Computed properties of Hf4ZrC4 (I4/m)

The starting structure is a calculated one from the Alexandria database (agm006044779).

Method
Structure relaxed by r2SCAN in the program VASP. Relaxed separately: PBEsol (VASP), the machine-learned potential PET-MAD-S 1.6 and N12 (VASP).

Computing times, on virtual CPUs of a shared Intel Xeon server
Method | k-points | One run
r2SCAN (VASP) | 8×8×8 | not given
r2SCAN (GPAW) | 8×8×8 | 3.6 min on 8 CPUs
PBEsol (VASP) | 8×8×8 | not given
N12 (VASP) | 8×8×8 | not given
PET-MAD-S 1.6 | n/a | under 1 s on 1 CPU
One run is the wall time to compute the 9-atom cell from scratch, at fixed geometry with those k-points, plus any analysis of its bands, orbitals and charges, which differs between methods.

The formation energy's elemental references include diamond-cubic C. N12 is a nonseparable gradient functional of the Minnesota family, fitted to molecules and solids. The density of states is a broadened average over interpolated bands, and can be 20% or more from the value at the Fermi level itself.

Structure
The crystal is tetragonal (I4/m). Its primitive cell in POSCAR format:
Hf4ZrC4
1.0
-3.6952 3.6952 2.3056
3.6952 -3.6952 2.3056
3.6952 3.6952 -2.3056
C Zr Hf
4 1 4
Direct
0.0994 0.7004 0.7998
0.9006 0.2996 0.2002
0.2996 0.0994 0.399
0.7004 0.9006 0.601
0 0 0
0.1868 0.3894 0.5762
0.8132 0.6106 0.4238
0.6106 0.1868 0.7974
0.3894 0.8132 0.2026

Properties
Property | r2SCAN | PBEsol | PET-MAD-S 1.6 | N12
Formation energy (eV/atom) | −1.064 | −0.940 | −1.038 | −0.900
Volume per atom (Å³) | 13.99 | 13.71 | 13.95 | 13.42
Bulk modulus (GPa) | n/a | n/a | 175 | n/a
Density of states at E_F (states/eV per atom) | 0.24 | 0.25 | n/a | 0.25

It has no band gap in r2SCAN, and the states at the Fermi level are mainly Hf d and Zr d.

Stability
At 0 K, PET-MAD-S 1.6 finds no imaginary vibration in a supercell of 72 atoms.